Relaxed structures: TaRh4Al5

In TaRh4Al5, one Al atom in 20 (site 1 of 3) was replaced by Co, Zn or Ge. All runs used one cell of 40 atoms, in which the atoms and the lattice relaxed.

TaRh4Al5 (P4/mmm), relaxed in r2SCAN+rVV10:
{"group": "P4/mmm", "cell": {"a": 2.947, "c": 15.855}, "sites": [["Al", "1d", 0.5, 0.5, 0.5], ["Al", "2h", 0.5, 0.5, 0.1218], ["Al", "2h", 0.5, 0.5, 0.3102], ["Rh", "2g", 0, 0, 0.2164], ["Rh", "2g", 0, 0, 0.4057], ["Ta", "1a", 0, 0, 0]]}

TaRh4Al5 (P4/mmm), relaxed in HSE06:
{"group": "P4/mmm", "cell": {"a": 2.945, "c": 15.869}, "sites": [["Al", "1d", 0.5, 0.5, 0.5], ["Al", "2h", 0.5, 0.5, 0.1223], ["Al", "2h", 0.5, 0.5, 0.3104], ["Rh", "2g", 0, 0, 0.2173], ["Rh", "2g", 0, 0, 0.4061], ["Ta", "1a", 0, 0, 0]]}

Co substituting for Al (site 1 of 3) in TaRh4Al5 (P4/mmm), 1 in 20, spin-polarized, relaxed in r2SCAN:
{"group": "I4/mmm", "cell": {"a": 5.907, "c": 31.731}, "sites": [["Al", "2a", 0, 0, 0], ["Al", "4c", 0, 0.5, 0], ["Al", "4e", 0, 0, 0.0947], ["Al", "4e", 0, 0, 0.1888], ["Al", "4e", 0, 0, 0.3111], ["Al", "4e", 0, 0, 0.4064], ["Al", "8g", 0, 0.5, 0.0946], ["Al", "8g", 0, 0.5, 0.1889], ["Co", "2b", 0, 0, 0.5], ["Rh", "16m", 0.2485, 0.2485, 0.0475], ["Rh", "16m", 0.2497, 0.2497, 0.358], ["Ta", "8f", 0.25, 0.25, 0.25]]}

Co substituting for Al (site 1 of 3) in TaRh4Al5 (P4/mmm), 1 in 20, spin-polarized, relaxed in PBEsol:
{"group": "I4/mmm", "cell": {"a": 5.885, "c": 31.704}, "sites": [["Al", "2a", 0, 0, 0], ["Al", "4c", 0, 0.5, 0], ["Al", "4e", 0, 0, 0.0947], ["Al", "4e", 0, 0, 0.189], ["Al", "4e", 0, 0, 0.3109], ["Al", "4e", 0, 0, 0.4064], ["Al", "8g", 0, 0.5, 0.0946], ["Al", "8g", 0, 0.5, 0.1891], ["Co", "2b", 0, 0, 0.5], ["Rh", "16m", 0.2494, 0.2494, 0.0474], ["Rh", "16m", 0.2498, 0.2498, 0.358], ["Ta", "8f", 0.25, 0.25, 0.25]]}

Co substituting for Al (site 1 of 3) in TaRh4Al5 (P4/mmm), 1 in 20, spin-polarized, relaxed in r2SCAN+rVV10:
{"group": "I4/mmm", "cell": {"a": 5.894, "c": 31.652}, "sites": [["Al", "2a", 0, 0, 0], ["Al", "4c", 0, 0.5, 0], ["Al", "4e", 0, 0, 0.0947], ["Al", "4e", 0, 0, 0.1888], ["Al", "4e", 0, 0, 0.3111], ["Al", "4e", 0, 0, 0.4064], ["Al", "8g", 0, 0.5, 0.0946], ["Al", "8g", 0, 0.5, 0.1889], ["Co", "2b", 0, 0, 0.5], ["Rh", "16m", 0.2486, 0.2486, 0.0475], ["Rh", "16m", 0.2497, 0.2497, 0.3581], ["Ta", "8f", 0.25, 0.25, 0.25]]}

Zn substituting for Al (site 1 of 3) in TaRh4Al5 (P4/mmm), 1 in 20, relaxed in r2SCAN:
{"group": "I4/mmm", "cell": {"a": 5.912, "c": 31.71}, "sites": [["Al", "2a", 0, 0, 0], ["Al", "4c", 0, 0.5, 0], ["Al", "4e", 0, 0, 0.0944], ["Al", "4e", 0, 0, 0.1889], ["Al", "4e", 0, 0, 0.3111], ["Al", "4e", 0, 0, 0.4056], ["Al", "8g", 0, 0.5, 0.0946], ["Al", "8g", 0, 0.5, 0.1889], ["Rh", "16m", 0.2487, 0.2487, 0.0476], ["Rh", "16m", 0.25, 0.25, 0.358], ["Ta", "8f", 0.25, 0.25, 0.25], ["Zn", "2b", 0, 0, 0.5]]}

Zn substituting for Al (site 1 of 3) in TaRh4Al5 (P4/mmm), 1 in 20, relaxed in PBEsol:
{"group": "I4/mmm", "cell": {"a": 5.895, "c": 31.667}, "sites": [["Al", "2a", 0, 0, 0], ["Al", "4c", 0, 0.5, 0], ["Al", "4e", 0, 0, 0.0944], ["Al", "4e", 0, 0, 0.1891], ["Al", "4e", 0, 0, 0.311], ["Al", "4e", 0, 0, 0.4056], ["Al", "8g", 0, 0.5, 0.0947], ["Al", "8g", 0, 0.5, 0.1891], ["Rh", "16m", 0.2488, 0.2488, 0.0476], ["Rh", "16m", 0.2499, 0.2499, 0.3579], ["Ta", "8f", 0.25, 0.25, 0.25], ["Zn", "2b", 0, 0, 0.5]]}

Zn substituting for Al (site 1 of 3) in TaRh4Al5 (P4/mmm), 1 in 20, relaxed in r2SCAN+rVV10:
{"group": "I4/mmm", "cell": {"a": 5.899, "c": 31.632}, "sites": [["Al", "2a", 0, 0, 0], ["Al", "4c", 0, 0.5, 0], ["Al", "4e", 0, 0, 0.0944], ["Al", "4e", 0, 0, 0.1889], ["Al", "4e", 0, 0, 0.3111], ["Al", "4e", 0, 0, 0.4056], ["Al", "8g", 0, 0.5, 0.0946], ["Al", "8g", 0, 0.5, 0.1889], ["Rh", "16m", 0.2488, 0.2488, 0.0476], ["Rh", "16m", 0.25, 0.25, 0.358], ["Ta", "8f", 0.25, 0.25, 0.25], ["Zn", "2b", 0, 0, 0.5]]}

Ge substituting for Al (site 1 of 3) in TaRh4Al5 (P4/mmm), 1 in 20, relaxed in r2SCAN:
{"group": "I4/mmm", "cell": {"a": 5.908, "c": 31.862}, "sites": [["Al", "2a", 0, 0, 0], ["Al", "4c", 0, 0.5, 0], ["Al", "4e", 0, 0, 0.0949], ["Al", "4e", 0, 0, 0.1893], ["Al", "4e", 0, 0, 0.3108], ["Al", "4e", 0, 0, 0.4037], ["Al", "8g", 0, 0.5, 0.0953], ["Al", "8g", 0, 0.5, 0.1892], ["Ge", "2b", 0, 0, 0.5], ["Rh", "16m", 0.2487, 0.2487, 0.4531], ["Rh", "16m", 0.2496, 0.2496, 0.1419], ["Ta", "8f", 0.25, 0.25, 0.25]]}

Ge substituting for Al (site 1 of 3) in TaRh4Al5 (P4/mmm), 1 in 20, relaxed in PBEsol:
{"group": "I4/mmm", "cell": {"a": 5.891, "c": 31.807}, "sites": [["Al", "2a", 0, 0, 0], ["Al", "4c", 0, 0.5, 0], ["Al", "4e", 0, 0, 0.095], ["Al", "4e", 0, 0, 0.1895], ["Al", "4e", 0, 0, 0.3106], ["Al", "4e", 0, 0, 0.4037], ["Al", "8g", 0, 0.5, 0.0953], ["Al", "8g", 0, 0.5, 0.1894], ["Ge", "2b", 0, 0, 0.5], ["Rh", "16m", 0.2486, 0.2486, 0.453], ["Rh", "16m", 0.2496, 0.2496, 0.1421], ["Ta", "8f", 0.25, 0.25, 0.25]]}

Ge substituting for Al (site 1 of 3) in TaRh4Al5 (P4/mmm), 1 in 20, relaxed in r2SCAN+rVV10:
{"group": "I4/mmm", "cell": {"a": 5.895, "c": 31.78}, "sites": [["Al", "2a", 0, 0, 0], ["Al", "4c", 0, 0.5, 0], ["Al", "4e", 0, 0, 0.0949], ["Al", "4e", 0, 0, 0.1893], ["Al", "4e", 0, 0, 0.3108], ["Al", "4e", 0, 0, 0.4038], ["Al", "8g", 0, 0.5, 0.0953], ["Al", "8g", 0, 0.5, 0.1892], ["Ge", "2b", 0, 0, 0.5], ["Rh", "16m", 0.2487, 0.2487, 0.4531], ["Rh", "16m", 0.2496, 0.2496, 0.1419], ["Ta", "8f", 0.25, 0.25, 0.25]]}

Ge substituting for Al (site 1 of 3) in TaRh4Al5 (P4/mmm), 1 in 20, relaxed in HSE06:
{"group": "I4/mmm", "cell": {"a": 5.893, "c": 31.794}, "sites": [["Al", "2a", 0, 0, 0], ["Al", "4c", 0, 0.5, 0], ["Al", "4e", 0, 0, 0.0948], ["Al", "4e", 0, 0, 0.189], ["Al", "4e", 0, 0, 0.311], ["Al", "4e", 0, 0, 0.4039], ["Al", "8g", 0, 0.5, 0.0952], ["Al", "8g", 0, 0.5, 0.189], ["Ge", "2b", 0, 0, 0.5], ["Rh", "16m", 0.2487, 0.2487, 0.4533], ["Rh", "16m", 0.2497, 0.2497, 0.1414], ["Ta", "8f", 0.25, 0.25, 0.25]]}
